Crystal record: BaScIn2O6 (R-3)

This crystal was derived from BaScB2O6 (R-3) by replacing B by In.

Method
VASP relaxed the cell in r2SCAN, with PBE PAW potentials (O, Sc_sv, In_d, Ba_sv_GW), a 520 eV cutoff, Gaussian smearing of 0.1 eV. A copy was also relaxed with the machine-learned potential MACE-MPA-0.

Computing times, on virtual CPUs of a shared Intel Xeon server
Method | k-points | One run
r2SCAN (VASP) | 7×7×7 | not given
r2SCAN (GPAW) | 7×7×7 | 7.6 min on 8 CPUs
SCAN (VASP) | 7×7×7 | not given
OFR2 (VASP) | 7×7×7 | not given
MACE-MPA-0 | n/a | under 1 s on 1 CPU
One run is the wall time to compute the 10-atom cell from scratch, at fixed geometry with those k-points, plus any analysis of its bands, orbitals and charges, which differs between methods.

An atom moved by 1.0 Å as the cell relaxed, so its bonds may not be those that it was built with. The cell's proportions changed by 24% as it relaxed. A machine-learned potential finds that this structure, once disturbed, distorts and gains at least 8 meV per atom. The density of states is a broadened average over interpolated bands, and can be 20% or more from the value at the Fermi level itself.

Properties
Formation energy (eV/atom): r2SCAN gives −2.265, MACE-MPA-0 gives −2.167
Volume per atom (Å³): r2SCAN gives 15.48, MACE-MPA-0 gives 16.19
Bulk modulus (GPa): MACE-MPA-0 gives 82
Density of states at E_F (states/eV per atom): r2SCAN gives 1.04

It has no band gap in r2SCAN, and the states at the Fermi level are mainly O p. The hybrid HSE06 in the program VASP has no result, as it failed a test of convergence.

Stability
At 0 K, MACE-MPA-0 finds a vibration that is very soft or unstable.

Structure
data_BaScIn2O6
_symmetry_space_group_name_H-M 'R-3'
_symmetry_Int_Tables_number 148
_cell_length_a 5.915
_cell_length_b 5.915
_cell_length_c 15.329
_cell_angle_alpha 90
_cell_angle_beta 90
_cell_angle_gamma 120
loop_
_atom_site_label
_atom_site_fract_x
_atom_site_fract_y
_atom_site_fract_z
In1 0 0 0.3037
O1 0.0845 0.369 0.255
Sc1 0 0 0.5
Ba1 0 0 0